Relaxed structures: CsPbBr3

In CsPbBr3, every Cs atom was replaced by K or Rb. Each began in the structure of CsPbBr3, and the atoms and the lattice relaxed within its symmetry.

CsPbBr3 (Pnma), relaxed in SCAN (VASP):
{"group": "Pnma", "cell": {"a": 9.811, "b": 4.567, "c": 16.846}, "sites": [["Br", "4c", 0.028, 0.25, 0.8872], ["Br", "4c", 0.1631, 0.25, 0.4993], ["Br", "4c", 0.1989, 0.75, 0.7108], ["Cs", "4c", 0.0875, 0.75, 0.3283], ["Pb", "4c", 0.1635, 0.25, 0.0615]]}

KPbBr3 (Pnma), relaxed in r2SCAN (VASP):
{"group": "Pnma", "cell": {"a": 8.56, "b": 4.535, "c": 17.332}, "sites": [["Br", "4c", 0.0099, 0.75, 0.0972], ["Br", "4c", 0.1352, 0.25, 0.4444], ["Br", "4c", 0.1691, 0.75, 0.7104], ["K", "4c", 0.1191, 0.75, 0.2967], ["Pb", "4c", 0.2294, 0.25, 0.0453]]}

KPbBr3 (Pnma), relaxed in PBEsol (VASP):
{"group": "Pnma", "cell": {"a": 8.31, "b": 4.509, "c": 17.351}, "sites": [["Br", "4c", 0.0095, 0.75, 0.0954], ["Br", "4c", 0.1317, 0.25, 0.4436], ["Br", "4c", 0.1712, 0.75, 0.71], ["K", "4c", 0.1193, 0.75, 0.2971], ["Pb", "4c", 0.233, 0.25, 0.0447]]}

KPbBr3 (Pnma), relaxed in SCAN (VASP):
{"group": "Pnma", "cell": {"a": 8.499, "b": 4.506, "c": 17.235}, "sites": [["Br", "4c", 0.0093, 0.75, 0.0973], ["Br", "4c", 0.1355, 0.25, 0.4446], ["Br", "4c", 0.1682, 0.75, 0.7106], ["K", "4c", 0.1198, 0.75, 0.2972], ["Pb", "4c", 0.2292, 0.25, 0.0454]]}

RbPbBr3 (Pnma), relaxed in r2SCAN (VASP):
{"group": "Pnma", "cell": {"a": 9.539, "b": 4.589, "c": 16.469}, "sites": [["Br", "4c", 0.0237, 0.25, 0.8846], ["Br", "4c", 0.1581, 0.25, 0.4902], ["Br", "4c", 0.1869, 0.75, 0.7137], ["Pb", "4c", 0.1707, 0.25, 0.0602], ["Rb", "4c", 0.0927, 0.75, 0.3243]]}

RbPbBr3 (Pnma), relaxed in PBEsol (VASP):
{"group": "Pnma", "cell": {"a": 9.418, "b": 4.525, "c": 16.264}, "sites": [["Br", "4c", 0.0261, 0.25, 0.8848], ["Br", "4c", 0.1556, 0.25, 0.4913], ["Br", "4c", 0.187, 0.75, 0.7155], ["Pb", "4c", 0.1703, 0.25, 0.0601], ["Rb", "4c", 0.0913, 0.75, 0.3241]]}

RbPbBr3 (Pnma), relaxed in SCAN (VASP):
{"group": "Pnma", "cell": {"a": 9.46, "b": 4.555, "c": 16.392}, "sites": [["Br", "4c", 0.0261, 0.25, 0.8845], ["Br", "4c", 0.1578, 0.25, 0.4912], ["Br", "4c", 0.186, 0.75, 0.7139], ["Pb", "4c", 0.1697, 0.25, 0.0606], ["Rb", "4c", 0.0936, 0.75, 0.3247]]}

RbPbBr3 (Pnma), held on the lattice of CsPbBr3, relaxed in r2SCAN (VASP):
{"group": "Pnma", "cell": {"a": 9.85, "b": 4.61, "c": 16.943}, "sites": [["Br", "4c", 0.0157, 0.25, 0.8891], ["Br", "4c", 0.1611, 0.25, 0.4859], ["Br", "4c", 0.1884, 0.75, 0.7079], ["Pb", "4c", 0.1744, 0.25, 0.0566], ["Rb", "4c", 0.093, 0.75, 0.3199]]}

RbPbBr3 (Pnma), held on the lattice of CsPbBr3, relaxed in PBEsol (VASP):
{"group": "Pnma", "cell": {"a": 9.69, "b": 4.548, "c": 16.672}, "sites": [["Br", "4c", 0.0179, 0.25, 0.8895], ["Br", "4c", 0.1581, 0.25, 0.487], ["Br", "4c", 0.1896, 0.75, 0.7105], ["Pb", "4c", 0.1742, 0.25, 0.0565], ["Rb", "4c", 0.0903, 0.75, 0.3195]]}

RbPbBr3 (Pnma), held on the lattice of CsPbBr3, relaxed in SCAN (VASP):
{"group": "Pnma", "cell": {"a": 9.81, "b": 4.565, "c": 16.855}, "sites": [["Br", "4c", 0.0151, 0.25, 0.8897], ["Br", "4c", 0.1607, 0.25, 0.4845], ["Br", "4c", 0.1882, 0.75, 0.7079], ["Pb", "4c", 0.1751, 0.25, 0.0559], ["Rb", "4c", 0.0941, 0.75, 0.319]]}
